Relaxed structures: CdZnPF

In CdZnPF, one P atom in 8 was replaced by Ge or Se. All runs used one cell of 32 atoms, in which the atoms and the lattice relaxed.

CdZnPF (P-6m2), relaxed in LAK (VASP):
{"group": "P-6m2", "cell": {"a": 4.143, "c": 5.184}, "sites": [["Cd", "1e", "2/3", "1/3", 0], ["F", "1a", 0, 0, 0], ["P", "1f", "2/3", "1/3", 0.5], ["Zn", "1b", 0, 0, 0.5]]}

Ge substituting for P in CdZnPF (P-6m2), 1 in 8, relaxed in LDA (VASP):
{"group": "P-6m2", "cell": {"a": 8.091, "c": 10.097}, "sites": [["Cd", "2g", 0, 0, 0.2522], ["Cd", "6n", 0.5003, 0.0006, 0.2511], ["F", "2i", "2/3", "1/3", 0.2451], ["F", "6n", 0.1717, 0.3433, 0.2537], ["Ge", "1a", 0, 0, 0], ["P", "1b", 0, 0, 0.5], ["P", "3j", 0.5014, 0.0028, 0], ["P", "3k", 0.5004, 0.0009, 0.5], ["Zn", "1e", "2/3", "1/3", 0], ["Zn", "1f", "2/3", "1/3", 0.5], ["Zn", "3j", 0.1717, 0.3434, 0], ["Zn", "3k", 0.167, 0.3339, 0.5]]}

Se substituting for P in CdZnPF (P-6m2), 1 in 8, relaxed in LDA (VASP):
{"group": "P-6m2", "cell": {"a": 8.075, "c": 10.179}, "sites": [["Cd", "2g", 0, 0, 0.2581], ["Cd", "6n", 0.5002, 0.0004, 0.2512], ["F", "2i", "2/3", "1/3", 0.2493], ["F", "6n", 0.1634, 0.3268, 0.2389], ["P", "1b", 0, 0, 0.5], ["P", "3j", 0.5023, 0.0045, 0], ["P", "3k", 0.0003, 0.5002, 0.5], ["Se", "1a", 0, 0, 0], ["Zn", "1e", "2/3", "1/3", 0], ["Zn", "1f", "2/3", "1/3", 0.5], ["Zn", "3j", 0.1763, 0.3526, 0], ["Zn", "3k", 0.1673, 0.3346, 0.5]]}
